Relaxed structures: Au2SnBi

In Au2SnBi, one Bi atom in 8 was replaced by Si or Pb. All runs used one cell of 32 atoms, in which the atoms and the lattice relaxed.

Au2SnBi (P-6m2), relaxed in HSE06:
{"group": "P-6m2", "cell": {"a": 4.493, "c": 5.605}, "sites": [["Au", "2g", 0, 0, 0.2456], ["Bi", "1f", "2/3", "1/3", 0.5], ["Sn", "1c", "1/3", "2/3", 0]]}

Si substituting for Bi in Au2SnBi (P-6m2), 1 in 8, relaxed in r2SCAN:
{"group": "P-6m2", "cell": {"a": 8.888, "c": 11.252}, "sites": [["Au", "2i", "2/3", "1/3", 0.1276], ["Au", "2i", "2/3", "1/3", 0.3761], ["Au", "6n", 0.1418, 0.2835, 0.1215], ["Au", "6n", 0.1682, 0.3365, 0.3655], ["Bi", "1b", 0, 0, 0.5], ["Bi", "3j", 0.0038, 0.5019, 0], ["Bi", "3k", 0.0099, 0.5049, 0.5], ["Si", "1a", 0, 0, 0], ["Sn", "2h", "1/3", "2/3", 0.2422], ["Sn", "6n", 0.3395, 0.1698, 0.2534]]}

Si substituting for Bi in Au2SnBi (P-6m2), 1 in 8, relaxed in PBEsol:
{"group": "P-6m2", "cell": {"a": 8.834, "c": 11.118}, "sites": [["Au", "2i", "2/3", "1/3", 0.1264], ["Au", "2i", "2/3", "1/3", 0.3755], ["Au", "6n", 0.1429, 0.2857, 0.122], ["Au", "6n", 0.168, 0.336, 0.3669], ["Bi", "1b", 0, 0, 0.5], ["Bi", "3j", 0.0067, 0.5034, 0], ["Bi", "3k", 0.0082, 0.5041, 0.5], ["Si", "1a", 0, 0, 0], ["Sn", "2h", "1/3", "2/3", 0.2406], ["Sn", "6n", 0.3398, 0.1699, 0.2535]]}

Si substituting for Bi in Au2SnBi (P-6m2), 1 in 8, relaxed in HSE06:
{"group": "P-6m2", "cell": {"a": 8.891, "c": 11.225}, "sites": [["Au", "2i", "2/3", "1/3", 0.1269], ["Au", "2i", "2/3", "1/3", 0.3758], ["Au", "6n", 0.1427, 0.2854, 0.1218], ["Au", "6n", 0.1679, 0.3358, 0.3669], ["Bi", "1b", 0, 0, 0.5], ["Bi", "3j", 0.0046, 0.5023, 0], ["Bi", "3k", 0.0088, 0.5044, 0.5], ["Si", "1a", 0, 0, 0], ["Sn", "2h", "1/3", "2/3", 0.24], ["Sn", "6n", 0.3396, 0.1698, 0.2537]]}

Pb substituting for Bi in Au2SnBi (P-6m2), 1 in 8, relaxed in r2SCAN:
{"group": "P-6m2", "cell": {"a": 8.962, "c": 11.272}, "sites": [["Au", "2i", "2/3", "1/3", 0.1291], ["Au", "2i", "2/3", "1/3", 0.3731], ["Au", "6n", 0.1666, 0.3331, 0.3717], ["Au", "6n", 0.1668, 0.3337, 0.1271], ["Bi", "1b", 0, 0, 0.5], ["Bi", "3j", 0.5011, 0.0023, 0], ["Bi", "3k", 0.0013, 0.5006, 0.5], ["Pb", "1a", 0, 0, 0], ["Sn", "2h", "1/3", "2/3", 0.2536], ["Sn", "6n", 0.3332, 0.1666, 0.2495]]}

Pb substituting for Bi in Au2SnBi (P-6m2), 1 in 8, relaxed in PBEsol:
{"group": "P-6m2", "cell": {"a": 8.912, "c": 11.144}, "sites": [["Au", "2i", "2/3", "1/3", 0.1282], ["Au", "2i", "2/3", "1/3", 0.373], ["Au", "6n", 0.1665, 0.333, 0.3721], ["Au", "6n", 0.1668, 0.3336, 0.1269], ["Bi", "1b", 0, 0, 0.5], ["Bi", "3j", 0.5008, 0.0015, 0], ["Bi", "3k", 0.0008, 0.5004, 0.5], ["Pb", "1a", 0, 0, 0], ["Sn", "2h", "1/3", "2/3", 0.2522], ["Sn", "6n", 0.3334, 0.1667, 0.2497]]}

Pb substituting for Bi in Au2SnBi (P-6m2), 1 in 8, relaxed in HSE06:
{"group": "P-6m2", "cell": {"a": 8.969, "c": 11.251}, "sites": [["Au", "2i", "2/3", "1/3", 0.1286], ["Au", "2i", "2/3", "1/3", 0.3733], ["Au", "6n", 0.1664, 0.3328, 0.3721], ["Au", "6n", 0.1672, 0.3345, 0.1269], ["Bi", "1b", 0, 0, 0.5], ["Bi", "3j", 0.5012, 0.0025, 0], ["Bi", "3k", 0.0013, 0.5006, 0.5], ["Pb", "1a", 0, 0, 0], ["Sn", "2h", "1/3", "2/3", 0.2537], ["Sn", "6n", 0.3334, 0.1667, 0.2494]]}
